Relaxed structures: CsSrF3

In CsSrF3, one Cs atom in 6 was replaced by K or Ba. All runs used one cell of 30 atoms, in which the atoms and the lattice relaxed.

CsSrF3 (R-3c), relaxed in r2SCAN (our DFT code):
{"group": "R-3c", "cell": {"a": 6.746, "c": 16.327}, "sites": [["Cs", "6a", 0, 0, 0.25], ["F", "18e", 0, 0.4555, 0.25], ["Sr", "6b", 0, 0, 0]]}

CsSrF3 (R-3c), relaxed in PBEsol (our DFT code):
{"group": "R-3c", "cell": {"a": 6.703, "c": 16.2}, "sites": [["Cs", "6a", 0, 0, 0.25], ["F", "18e", 0, 0.4479, 0.25], ["Sr", "6b", 0, 0, 0]]}

CsSrF3 (R-3c), relaxed in r2SCAN+SOC (our DFT code):
{"group": "R-3c", "cell": {"a": 6.746, "c": 16.325}, "sites": [["Cs", "6a", 0, 0, 0.25], ["F", "18e", 0, 0.4555, 0.25], ["Sr", "6b", 0, 0, 0]]}

CsSrF3 (R-3c), relaxed in PBE0 (our DFT code):
{"group": "R-3c", "cell": {"a": 6.768, "c": 16.449}, "sites": [["Cs", "6a", 0, 0, 0.25], ["F", "18e", 0, 0.4551, 0.25], ["Sr", "6b", 0, 0, 0]]}

CsSrF3 (R-3c), relaxed in HSE06 (our DFT code):
{"group": "R-3c", "cell": {"a": 6.771, "c": 16.457}, "sites": [["Cs", "6a", 0, 0, 0.25], ["F", "18e", 0, 0.4556, 0.25], ["Sr", "6b", 0, 0, 0]]}

CsSrF3 (R-3c), relaxed in LDA (SIESTA):
{"group": "R-3c", "cell": {"a": 6.617, "c": 15.745}, "sites": [["Cs", "6a", 0, 0, 0.25], ["F", "18e", 0, 0.4388, 0.75], ["Sr", "6b", 0, 0, 0]]}

K substituting for Cs in CsSrF3 (R-3c), 1 in 6, relaxed in r2SCAN (our DFT code):
{"group": "P321", "cell": {"a": 6.706, "c": 16.25}, "sites": [["Cs", "1b", 0, 0, 0.5], ["Cs", "2d", "1/3", "2/3", 0.3312], ["Cs", "2d", "1/3", "2/3", 0.8319], ["F", "3e", 0, 0.5991, 0], ["F", "3f", 0, 0.4571, 0.5], ["F", "6g", 0.1151, 0.3352, 0.1635], ["F", "6g", 0.1232, 0.7903, 0.6687], ["K", "1a", 0, 0, 0], ["Sr", "2c", 0, 0, 0.2461], ["Sr", "2d", "1/3", "2/3", 0.0787], ["Sr", "2d", "1/3", "2/3", 0.5842]]}

K substituting for Cs in CsSrF3 (R-3c), 1 in 6, relaxed in PBEsol (our DFT code):
{"group": "P321", "cell": {"a": 6.661, "c": 16.17}, "sites": [["Cs", "1b", 0, 0, 0.5], ["Cs", "2d", "1/3", "2/3", 0.3309], ["Cs", "2d", "1/3", "2/3", 0.8309], ["F", "3e", 0, 0.5987, 0], ["F", "3f", 0, 0.4485, 0.5], ["F", "6g", 0.1116, 0.336, 0.1645], ["F", "6g", 0.1163, 0.7828, 0.6685], ["K", "1a", 0, 0, 0], ["Sr", "2c", 0, 0, 0.2469], ["Sr", "2d", "1/3", "2/3", 0.0793], ["Sr", "2d", "1/3", "2/3", 0.5838]]}

K substituting for Cs in CsSrF3 (R-3c), 1 in 6, relaxed in r2SCAN+SOC (our DFT code):
{"group": "P321", "cell": {"a": 6.705, "c": 16.25}, "sites": [["Cs", "1b", 0, 0, 0.5], ["Cs", "2d", "1/3", "2/3", 0.3313], ["Cs", "2d", "1/3", "2/3", 0.832], ["F", "3e", 0, 0.599, 0], ["F", "3f", 0, 0.4568, 0.5], ["F", "6g", 0.115, 0.3352, 0.1635], ["F", "6g", 0.123, 0.7901, 0.6687], ["K", "1a", 0, 0, 0], ["Sr", "2c", 0, 0, 0.2461], ["Sr", "2d", "1/3", "2/3", 0.0787], ["Sr", "2d", "1/3", "2/3", 0.5842]]}

K substituting for Cs in CsSrF3 (R-3c), 1 in 6, relaxed in PBE0 (our DFT code):
{"group": "P321", "cell": {"a": 6.726, "c": 16.388}, "sites": [["Cs", "1b", 0, 0, 0.5], ["Cs", "2d", "1/3", "2/3", 0.3315], ["Cs", "2d", "1/3", "2/3", 0.832], ["F", "3e", 0, 0.5959, 0], ["F", "3f", 0, 0.4555, 0.5], ["F", "6g", 0.114, 0.3348, 0.1638], ["F", "6g", 0.1216, 0.7885, 0.6685], ["K", "1a", 0, 0, 0], ["Sr", "2c", 0, 0, 0.2466], ["Sr", "2d", "1/3", "2/3", 0.0794], ["Sr", "2d", "1/3", "2/3", 0.5841]]}

K substituting for Cs in CsSrF3 (R-3c), 1 in 6, relaxed in HSE06 (our DFT code):
{"group": "P321", "cell": {"a": 6.729, "c": 16.395}, "sites": [["Cs", "1b", 0, 0, 0.5], ["Cs", "2d", "1/3", "2/3", 0.3316], ["Cs", "2d", "1/3", "2/3", 0.8322], ["F", "3e", 0, 0.5957, 0], ["F", "3f", 0, 0.4559, 0.5], ["F", "6g", 0.1142, 0.3348, 0.1638], ["F", "6g", 0.1219, 0.7889, 0.6685], ["K", "1a", 0, 0, 0], ["Sr", "2c", 0, 0, 0.2466], ["Sr", "2d", "1/3", "2/3", 0.0794], ["Sr", "2d", "1/3", "2/3", 0.5841]]}

K substituting for Cs in CsSrF3 (R-3c), 1 in 6, relaxed in LDA (SIESTA):
{"group": "P321", "cell": {"a": 6.58, "c": 15.683}, "sites": [["Cs", "1b", 0, 0, 0.5], ["Cs", "2d", "1/3", "2/3", 0.3305], ["Cs", "2d", "1/3", "2/3", 0.8309], ["F", "3e", 0, 0.609, 0], ["F", "3f", 0, 0.4396, 0.5], ["F", "6g", 0.1041, 0.3371, 0.1639], ["F", "6g", 0.1083, 0.7749, 0.669], ["K", "1a", 0, 0, 0], ["Sr", "2c", 0, 0, 0.2459], ["Sr", "2d", "1/3", "2/3", 0.0778], ["Sr", "2d", "1/3", "2/3", 0.584]]}

Ba substituting for Cs in CsSrF3 (R-3c), 1 in 6, relaxed in r2SCAN (our DFT code):
{"group": "P321", "cell": {"a": 6.748, "c": 16.294}, "sites": [["Ba", "1a", 0, 0, 0], ["Cs", "1b", 0, 0, 0.5], ["Cs", "2d", "1/3", "2/3", 0.3515], ["Cs", "2d", "1/3", "2/3", 0.8374], ["F", "3e", 0, 0.5965, 0], ["F", "3f", 0, 0.4705, 0.5], ["F", "6g", 0.0768, 0.2889, 0.1357], ["F", "6g", 0.1271, 0.7986, 0.6711], ["Sr", "2c", 0, 0, 0.2405], ["Sr", "2d", "1/3", "2/3", 0.0809], ["Sr", "2d", "1/3", "2/3", 0.5888]]}

Ba substituting for Cs in CsSrF3 (R-3c), 1 in 6, relaxed in PBEsol (our DFT code):
{"group": "P321", "cell": {"a": 6.706, "c": 16.149}, "sites": [["Ba", "1a", 0, 0, 0], ["Cs", "1b", 0, 0, 0.5], ["Cs", "2d", "1/3", "2/3", 0.3512], ["Cs", "2d", "1/3", "2/3", 0.8366], ["F", "3e", 0, 0.5999, 0], ["F", "3f", 0, 0.4609, 0.5], ["F", "6g", 0.0751, 0.29, 0.1364], ["F", "6g", 0.1181, 0.7879, 0.6719], ["Sr", "2c", 0, 0, 0.2409], ["Sr", "2d", "1/3", "2/3", 0.0807], ["Sr", "2d", "1/3", "2/3", 0.5888]]}

Ba substituting for Cs in CsSrF3 (R-3c), 1 in 6, relaxed in r2SCAN+SOC (our DFT code):
{"group": "P321", "cell": {"a": 6.748, "c": 16.297}, "sites": [["Ba", "1a", 0, 0, 0], ["Cs", "1b", 0, 0, 0.5], ["Cs", "2d", "1/3", "2/3", 0.3516], ["Cs", "2d", "1/3", "2/3", 0.8374], ["F", "3e", 0, 0.5963, 0], ["F", "3f", 0, 0.4708, 0.5], ["F", "6g", 0.0768, 0.2888, 0.1357], ["F", "6g", 0.1272, 0.7987, 0.671], ["Sr", "2c", 0, 0, 0.2405], ["Sr", "2d", "1/3", "2/3", 0.0809], ["Sr", "2d", "1/3", "2/3", 0.5888]]}

Ba substituting for Cs in CsSrF3 (R-3c), 1 in 6, relaxed in HSE06 (our DFT code):
{"group": "P321", "cell": {"a": 6.776, "c": 16.413}, "sites": [["Ba", "1a", 0, 0, 0], ["Cs", "1b", 0, 0, 0.5], ["Cs", "2d", "1/3", "2/3", 0.3515], ["Cs", "2d", "1/3", "2/3", 0.8365], ["F", "3e", 0, 0.5988, 0], ["F", "3f", 0, 0.4705, 0.5], ["F", "6g", 0.0793, 0.2909, 0.1368], ["F", "6g", 0.1285, 0.7993, 0.6711], ["Sr", "2c", 0, 0, 0.2407], ["Sr", "2d", "1/3", "2/3", 0.0804], ["Sr", "2d", "1/3", "2/3", 0.5888]]}

Ba substituting for Cs in CsSrF3 (R-3c), 1 in 6, relaxed in LDA (SIESTA):
{"group": "P321", "cell": {"a": 6.613, "c": 15.776}, "sites": [["Ba", "1a", 0, 0, 0], ["Cs", "1b", 0, 0, 0.5], ["Cs", "2d", "1/3", "2/3", 0.3517], ["Cs", "2d", "1/3", "2/3", 0.8391], ["F", "3e", 0, 0.5973, 0], ["F", "3f", 0, 0.4511, 0.5], ["F", "6g", 0.0682, 0.2872, 0.1357], ["F", "6g", 0.1051, 0.7765, 0.6708], ["Sr", "2c", 0, 0, 0.2417], ["Sr", "2d", "1/3", "2/3", 0.0824], ["Sr", "2d", "1/3", "2/3", 0.5889]]}
